Crystal record: NaIrS2 (P3m1)

This crystal was modelled from HIrS2 (P3m1) by replacing H by Na.

We optimised the atoms and lattice with plane-wave HSE06 in VASP, keeping the symmetry. We then ran G0W0@r2SCAN (VASP) on the result. For comparison we relaxed it with r2SCAN (VASP).

Computing times, on virtual CPUs of a shared Intel Xeon server
Method | k-points | One run
HSE06 (VASP) | 6×6×4 | not given
r2SCAN (VASP) | 8×8×5 | not given
rSCAN (Quantum ESPRESSO) | 8×8×5 | 5.2 min on 1 CPU
TASK (VASP) | 8×8×5 | not given
DSH (VASP) | 4×4×3 | not given
G0W0@r2SCAN (VASP) | 5×5×3 | not given
evGW0@r2SCAN (VASP) | 4×4×2 | not given
One run is the wall time to compute the 4-atom cell from scratch, at fixed geometry with those k-points, plus any analysis of its bands, orbitals and charges, which differs between methods. One run of DSH (VASP) leaves out the run for its permittivity. Semilocal runs correct the energies, forces and stresses of HSE06 (VASP) for a coarse k-mesh, and a single run's time leaves them out.

The cell's proportions changed by 27% as it relaxed. A machine-learned potential finds that this structure, once disturbed, distorts and gains at least 57 meV per atom. The G0W0@r2SCAN k-mesh misses a band edge, which was reached by a step of 0.25 eV along the r2SCAN bands. Spin-orbit coupling is left out of the properties listed below, though the crystal holds Ir. The formation energy's elemental references include the S8 molecule.

data_NaIrS2
_symmetry_space_group_name_H-M 'P3m1'
_symmetry_Int_Tables_number 156
_cell_length_a 3.646
_cell_length_b 3.646
_cell_length_c 6.743
_cell_angle_alpha 90
_cell_angle_beta 90
_cell_angle_gamma 120
loop_
_atom_site_label
_atom_site_fract_x
_atom_site_fract_y
_atom_site_fract_z
Na1 0.3333 0.6667 0.5237
S1 0.3333 0.6667 0.1247
S2 0.6667 0.3333 0.7854
Ir1 0 0 0.9559

At 0 K, PBEsol in the program Quantum ESPRESSO finds it unstable against strain.

Property | HSE06 | G0W0@r2SCAN | r2SCAN
Band gap (eV) | 2.13 | 1.89 | 1.30
Formation energy (eV/atom) | −0.788 | n/a | −0.777
Volume per atom (Å³) | 19.41 | n/a | 19.49
Harmonic-mean electron mass (m_e) | n/a | n/a | 0.394

In HSE06 the gap is indirect. The self-consistent evGW0@r2SCAN in the program VASP gives a band gap of 1.92 eV.